Ag6Al (I4/mmm)

The starting structure is a calculated one from the Alexandria database (agm003258674).

r2SCAN: meta-GGA DFT (our DFT code), gave the structure
PBEsol: plane-wave DFT (our DFT code), relaxed for itself
PET-MAD-S 1.6: machine-learned potential, relaxed for itself

Computing times, on virtual CPUs of a shared AMD EPYC server
Method | k-points | One run
r2SCAN (our DFT code) | 12×12×12 | 2.6 min on 2 CPUs
r2SCAN (VASP) | 12×12×12 | not given
PBEsol (our DFT code) | 12×12×12 | 98 s on 1 CPU
r2SCAN+SOC (our DFT code) | 12×12×12 | 2.9 min on 4 CPUs
HSE06 (our DFT code) | 11×11×11 | 2 min on 16 CPUs
PET-MAD-S 1.6 | n/a | under 1 s on 1 CPU
One run is the wall time to compute the 7-atom cell from scratch, at fixed geometry with those k-points, plus any analysis of its bands, orbitals and charges, which differs between methods.

The density of states is a broadened average over interpolated bands, and can be 20% or more from the value at the Fermi level itself.

data_Ag6Al
_symmetry_space_group_name_H-M 'I4/mmm'
_symmetry_Int_Tables_number 139
_cell_length_a 2.942
_cell_length_b 2.942
_cell_length_c 27.409
_cell_angle_alpha 90
_cell_angle_beta 90
_cell_angle_gamma 90
loop_
_atom_site_label
_atom_site_fract_x
_atom_site_fract_y
_atom_site_fract_z
Al1 0 0 0
Ag1 0 0 0.1407
Ag2 0 0 0.2865
Ag3 0 0 0.4341

Property | Method and value
Formation energy (eV/atom) | r2SCAN gives −0.015, PBEsol gives −0.038, PET-MAD-S 1.6 gives −0.008
Volume per atom (Å³) | r2SCAN gives 16.95, PBEsol gives 16.43, PET-MAD-S 1.6 gives 17.04
Bulk modulus (GPa) | PBEsol gives 117, PET-MAD-S 1.6 gives 84
Density of states at E_F (states/eV per atom) | r2SCAN gives 0.25, PBEsol gives 0.26
Highest phonon at Γ (cm⁻¹) | PBEsol gives 253, PET-MAD-S 1.6 gives 244

It has no band gap in r2SCAN. It has none in HSE06 either.

At 0 K, PBEsol finds no imaginary vibration at the zone centre.